Crystal record: PbSi3C4 (R3m)

PbSi3C4 was modelled from GeSi3C4 (R3m; itself made from C by substitution) by replacing Ge by Pb.

VASP relaxed the cell in PBEsol, with PBE PAW potentials (C, Si, Pb_d), a 520 eV cutoff, Gaussian smearing of 0.1 eV. A copy was also relaxed with the machine-learned potential SevenNet-0.

Computing times, on virtual CPUs of a shared server
Method | k-points | One run
PBEsol (VASP) | 15×15×15 | 5.4 min on 2 CPUs
SCAN (VASP) | 15×15×15 | 3.7 min on 8 CPUs
SevenNet-0 | n/a | under 1 s on 1 CPU
One run is the wall time to compute the 8-atom cell from scratch, at fixed geometry with those k-points, plus any analysis of its bands, orbitals and charges, which differs between methods.

A machine-learned potential finds that this structure, once disturbed, distorts and gains at least 501 meV per atom. The density of states is a broadened average over interpolated bands, and can be 20% or more from the value at the Fermi level itself. The formation energy's elemental references include diamond-cubic C.

The crystal is trigonal (R3m). Its primitive cell in JSON:
{"lattice_angstrom": [[1.4539, 2.5182, 0.0], [-1.4539, 2.5182, 0.0], [0.0, -1.6788, 13.4578]], "species": ["C", "C", "C", "C", "Si", "Si", "Si", "Pb"], "fractional": [[0.3027, 0.3027, 0.908], [0.4897, 0.4897, 0.4691], [0.7584, 0.7584, 0.2752], [0.0858, 0.0858, 0.2574], [0.2575, 0.2575, 0.7726], [0.5371, 0.5371, 0.6112], [0.807, 0.807, 0.4211], [0.0118, 0.0118, 0.0353]]}

Property | Method and value
Formation energy (eV/atom) | PBEsol gives 1.053, SevenNet-0 gives 0.878
Volume per atom (Å³) | PBEsol gives 12.32, SevenNet-0 gives 12.24
Bulk modulus (GPa) | SevenNet-0 gives 156
Density of states at E_F (states/eV per atom) | PBEsol gives 0.29

It has no band gap in PBEsol. The tight-binding model GFN1-xTB disagrees on the volume per atom, giving 13.62 Å³.

At 0 K, SevenNet-0 finds it unstable, with imaginary vibration in a supercell of 32 atoms (down to 172i cm⁻¹). In PBEsol it is unstable against its elements.